Relaxed structures: BaCu2GaS4

In BaCu2GaS4, every Ga atom was replaced by Al, Fe or In. Each began in the structure of BaCu2GaS4, and the atoms and the lattice relaxed within its symmetry.

BaCu2GaS4 (I-42m), relaxed in PBEsol (GPAW):
{"group": "I-42m", "cell": {"a": 6.365, "c": 8.145}, "sites": [["Ba", "2a", 0, 0, 0], ["Cu", "4d", 0, 0.5, 0.25], ["Ga", "2b", 0, 0, 0.5], ["S", "8i", 0.2011, 0.2011, 0.3254]]}

BaCu2GaS4 (I-42m), relaxed in vdW-DF3-opt1 (Quantum ESPRESSO):
{"group": "I-42m", "cell": {"a": 6.379, "c": 8.083}, "sites": [["Ba", "2a", 0, 0, 0], ["Cu", "4d", 0, 0.5, 0.25], ["Ga", "2b", 0, 0, 0.5], ["S", "8i", 0.2004, 0.2004, 0.3267]]}

BaCu2AlS4 (I-42m), relaxed in PBEsol (GPAW):
{"group": "I-42m", "cell": {"a": 6.346, "c": 8.124}, "sites": [["Al", "2b", 0, 0, 0.5], ["Ba", "2a", 0, 0, 0], ["Cu", "4d", 0, 0.5, 0.25], ["S", "8i", 0.1989, 0.1989, 0.329]]}

BaCu2FeS4 (I-42m), spin-polarized, relaxed in PBEsol (GPAW):
{"group": "I-42m", "cell": {"a": 6.178, "c": 8.509}, "sites": [["Ba", "2a", 0, 0, 0], ["Cu", "4d", 0, 0.5, 0.25], ["Fe", "2b", 0, 0, 0.5], ["S", "8i", 0.1922, 0.1922, 0.3307]]}

BaCu2InS4 (I-42m), relaxed in PBEsol (GPAW):
{"group": "I-42m", "cell": {"a": 6.479, "c": 8.231}, "sites": [["Ba", "2a", 0, 0, 0], ["Cu", "4d", 0, 0.5, 0.25], ["In", "2b", 0, 0, 0.5], ["S", "8i", 0.2099, 0.2099, 0.3107]]}

BaCu2InS4 (I-42m), relaxed in vdW-DF3-opt1 (Quantum ESPRESSO):
{"group": "I-42m", "cell": {"a": 6.506, "c": 8.189}, "sites": [["Ba", "2a", 0, 0, 0], ["Cu", "4d", 0, 0.5, 0.25], ["In", "2b", 0, 0, 0.5], ["S", "8i", 0.2104, 0.2104, 0.31]]}
